Hexagonal CaGaAl from first principles

CaGaAl was modelled from CaGaSn (P63/mmc) by replacing Sn by Al.

The geometry is from PBEsol (GPAW, 550 eV cutoff) under symmetry constraints. Values from r2SCAN (VASP) follow a separate relaxation.

Computing times, on virtual CPUs of a shared Intel Xeon server
Method | k-points | One run
PBEsol (GPAW) | 8×8×2 | 3 min on 2 CPUs
r2SCAN (VASP) | 8×8×2 | not given
One run is the wall time to compute the 12-atom cell from scratch, at fixed geometry with those k-points, plus any analysis of its bands, orbitals and charges, which differs between methods.

A machine-learned potential finds that this structure, once disturbed, distorts and gains at least 32 meV per atom. The density of states is a broadened average over interpolated bands, and can be 20% or more from the value at the Fermi level itself.

Property | Method and value
Formation energy (eV/atom) | PBEsol gives −0.385, r2SCAN gives −0.442
Volume per atom (Å³) | PBEsol gives 21.57, r2SCAN gives 22.68
Density of states within 0.4 eV of E_F (states/eV per atom) | PBEsol gives 0.40, r2SCAN gives 0.40

It has no band gap in PBEsol, and the states at the Fermi level are mainly Ga p and Ca d. The machine-learned potential SevenNet-l3i5 has no result, as it relaxes the crystal to another structure.

The crystal is hexagonal (P63/mmc). Its primitive cell in fractional coordinates:
a, b, c = 4.49, 4.49, 14.829 Å; α, β, γ = 90°, 90°, 120°
Ca 0 0 0
Ca 0 0 0.5
Ca 0 0 0.25
Ca 0 0 0.75
Ga 0.3333 0.6667 0.1197
Ga 0.6667 0.3333 0.8803
Ga 0.6667 0.3333 0.6197
Ga 0.3333 0.6667 0.3803
Al 0.3333 0.6667 0.6295
Al 0.6667 0.3333 0.3705
Al 0.6667 0.3333 0.1295
Al 0.3333 0.6667 0.8705